Relaxed structures: Mo3ReS6Te2

In Mo3ReS6Te2, one S atom in 12 (site 6 of 6) was replaced by Cl, As or I. All runs used one cell of 24 atoms, in which the atoms and the lattice relaxed.

Mo3ReS6Te2 (P1), relaxed in r2SCAN+D3(BJ):
24
Lattice="-0.0002 6.4599 0.0032 1.0415 3.2272 -5.5404 -13.2978 1.6154 -0.1254" pbc="T T T"
Mo -2.134 4.844 -5.041
Mo -2.134 8.074 -5.039
S -3.843 3.229 -4.547
S -10.9 6.458 -4.459
S -3.843 6.459 -4.546
S -10.9 9.688 -4.457
S -0.71 3.229 -3.968
S -0.71 6.459 -3.967
Te -7.547 3.228 -3.833
Te -7.547 6.458 -3.831
Mo -9.628 4.843 -3.217
Mo -9.628 8.073 -3.216
Re -2.594 3.229 -2.55
Re -2.594 6.459 -2.549
Te -4.667 4.842 -1.808
Te -4.667 8.072 -1.807
S -11.493 4.845 -1.688
S -11.493 8.075 -1.686
S -1.43 1.614 -1.228
S -1.43 4.844 -1.226
S -8.461 4.845 -1.127
S -8.461 8.075 -1.126
Mo -10.131 3.23 -0.518
Mo -10.131 6.46 -0.516

Mo3ReS6Te2 (P1), relaxed in rVV10:
24
Lattice="-0.0016 6.5593 -0.0008 1.0375 3.2801 -5.6274 -13.3721 1.6431 -0.1503" pbc="T T T"
Mo -2.153 4.919 -5.109
Mo -2.154 8.198 -5.109
S -3.885 3.279 -4.603
S -10.982 6.562 -4.558
S -3.886 6.559 -4.603
S -10.983 9.841 -4.559
S -0.7 3.28 -4.028
S -0.701 6.56 -4.029
Te -7.57 3.283 -3.932
Te -7.571 6.562 -3.932
Mo -9.69 4.922 -3.302
Mo -9.691 8.202 -3.302
Re -2.608 3.282 -2.583
Re -2.609 6.562 -2.583
Te -4.729 4.922 -1.822
Te -4.73 8.202 -1.823
S -11.577 4.922 -1.744
S -11.578 8.201 -1.744
S -1.426 1.642 -1.241
S -8.5 4.923 -1.186
S -1.427 4.922 -1.241
S -8.501 8.202 -1.187
Mo -10.191 3.282 -0.561
Mo -10.192 6.562 -0.562

Cl substituting for S (site 6 of 6) in Mo3ReS6Te2 (P1), 1 in 12, relaxed in r2SCAN+D3(BJ):
24
Lattice="-0.0009 6.4678 0.002 1.064 3.2321 -5.5398 -13.3698 1.6188 -0.0841" pbc="T T T"
Mo -2.175 4.941 -4.986
Mo -2.18 7.993 -4.974
S -3.951 6.461 -4.595
S -3.871 9.705 -4.638
S -10.921 6.47 -4.407
S -10.921 9.701 -4.407
Cl -0.571 3.234 -4.003
S -0.64 6.464 -3.931
Te -7.575 3.234 -3.766
Te -7.58 6.469 -3.761
Mo -9.658 4.85 -3.158
Mo -9.66 8.087 -3.155
Re -2.631 3.249 -2.649
Re -2.633 6.452 -2.64
Te -4.648 4.831 -1.796
Te -4.634 8.1 -1.808
S -11.527 4.852 -1.632
S -11.529 8.086 -1.63
S -1.526 1.633 -1.251
S -1.522 4.833 -1.229
S -8.497 4.852 -1.064
S -8.497 8.086 -1.062
Mo -10.168 3.235 -0.459
Mo -10.169 6.47 -0.459

Cl substituting for S (site 6 of 6) in Mo3ReS6Te2 (P1), 1 in 12, relaxed in rVV10:
24
Lattice="-0.0009 6.5729 0.0017 1.0604 3.2849 -5.6222 -13.4447 1.6451 -0.1085" pbc="T T T"
Mo -2.193 5.028 -5.052
Mo -2.198 8.117 -5.041
S -3.904 9.863 -4.689
S -3.995 6.567 -4.644
S -11.004 6.575 -4.501
S -11.004 9.858 -4.502
Cl -0.549 3.287 -4.064
S -0.63 6.57 -3.986
Te -7.599 3.287 -3.861
Te -7.607 6.574 -3.856
Mo -9.722 4.929 -3.239
Mo -9.723 8.219 -3.236
Re -2.649 3.303 -2.668
Re -2.646 6.557 -2.666
Te -4.696 1.658 -1.824
Te -4.712 4.912 -1.81
S -11.613 4.931 -1.684
S -11.615 8.218 -1.683
S -1.518 1.661 -1.262
S -1.513 4.911 -1.24
S -8.538 4.931 -1.119
S -8.537 8.218 -1.118
Mo -10.23 3.287 -0.501
Mo -10.23 6.575 -0.501

As substituting for S (site 6 of 6) in Mo3ReS6Te2 (P1), 1 in 12, relaxed in r2SCAN+D3(BJ):
24
Lattice="-0.0005 6.4907 -0.0011 1.0149 3.2462 -5.517 -13.3434 1.6238 -0.1963" pbc="T T T"
Mo -2.202 4.89 -5.088
Mo -2.203 8.093 -5.087
S -3.824 3.247 -4.497
S -10.945 6.493 -4.502
S -3.898 6.49 -4.517
S -10.945 9.736 -4.503
S -0.782 6.491 -3.975
Te -7.585 3.248 -3.888
As -0.627 3.247 -3.922
Te -7.589 6.492 -3.888
Mo -9.665 4.869 -3.274
Mo -9.664 8.116 -3.274
Re -2.668 3.249 -2.454
Re -2.647 6.487 -2.53
Te -4.737 4.88 -1.828
Te -4.733 8.102 -1.832
S -11.524 4.869 -1.741
S -11.525 8.114 -1.745
S -1.444 1.605 -1.239
S -8.492 4.869 -1.193
S -1.442 4.887 -1.235
S -8.492 8.115 -1.193
Mo -10.157 3.246 -0.584
Mo -10.157 6.492 -0.585

As substituting for S (site 6 of 6) in Mo3ReS6Te2 (P1), 1 in 12, relaxed in rVV10:
24
Lattice="-0.0005 6.5935 -0.0011 1.0071 3.2976 -5.5978 -13.4234 1.6494 -0.2329" pbc="T T T"
Mo -2.23 4.961 -5.159
Mo -2.231 8.229 -5.16
S -3.876 3.299 -4.552
S -11.03 6.596 -4.605
S -3.934 6.595 -4.559
S -11.03 9.89 -4.606
Te -7.608 3.299 -3.995
As -0.607 3.299 -3.979
Te -7.612 6.594 -3.995
S -0.795 6.595 -4.026
Mo -9.729 4.945 -3.366
Mo -9.728 8.244 -3.365
Re -2.689 3.299 -2.487
Re -2.673 6.592 -2.532
S -11.611 4.946 -1.805
Te -4.816 4.954 -1.841
S -11.612 8.242 -1.808
Te -4.814 8.233 -1.843
S -1.439 1.638 -1.251
S -8.532 4.946 -1.261
S -8.532 8.243 -1.261
S -1.438 4.957 -1.249
Mo -10.218 3.297 -0.638
Mo -10.218 6.595 -0.639

I substituting for S (site 6 of 6) in Mo3ReS6Te2 (P1), 1 in 12, relaxed in r2SCAN+D3(BJ):
24
Lattice="0.0001 6.5076 0.0013 1.0506 3.2527 -5.5546 -13.6809 1.6268 -0.1724" pbc="T T T"
Mo -2.36 5 -5.068
Mo -2.368 8.013 -5.052
S -4.005 9.767 -4.689
S -4.154 6.499 -4.647
S -11.085 6.513 -4.458
S -11.085 9.755 -4.459
I -0.427 3.255 -3.982
S -0.825 6.505 -4.001
Te -7.748 3.254 -3.828
Te -7.756 6.507 -3.821
Mo -9.829 4.878 -3.21
Mo -9.829 8.136 -3.206
Re -2.812 3.276 -2.67
Re -2.816 6.484 -2.705
Te -4.843 4.871 -1.857
Te -4.819 8.142 -1.875
S -11.689 4.88 -1.667
S -11.699 8.135 -1.676
S -1.714 1.628 -1.311
S -1.705 4.876 -1.28
S -8.667 4.88 -1.116
S -8.664 8.135 -1.114
Mo -10.331 3.251 -0.508
Mo -10.331 6.51 -0.508

I substituting for S (site 6 of 6) in Mo3ReS6Te2 (P1), 1 in 12, relaxed in rVV10:
24
Lattice="0.0001 6.6106 0.0016 1.0468 3.304 -5.6377 -13.7606 1.6525 -0.1995" pbc="T T T"
Mo -2.379 5.081 -5.135
Mo -2.386 8.137 -5.119
S -4.197 6.602 -4.695
S -4.042 9.921 -4.736
S -11.171 6.618 -4.557
S -11.171 9.909 -4.559
S -0.816 6.607 -4.054
I -0.404 3.306 -4.036
Te -7.776 3.306 -3.928
Te -7.786 6.611 -3.921
Mo -9.897 4.956 -3.296
Mo -9.897 8.266 -3.291
Re -2.832 3.327 -2.687
Re -2.832 6.585 -2.729
Te -4.912 4.95 -1.869
Te -4.887 8.266 -1.887
S -11.779 4.959 -1.723
S -11.79 8.265 -1.733
S -1.706 1.654 -1.322
S -1.696 4.952 -1.29
S -8.71 4.958 -1.176
S -8.707 8.265 -1.175
Mo -10.396 3.303 -0.555
Mo -10.396 6.615 -0.554
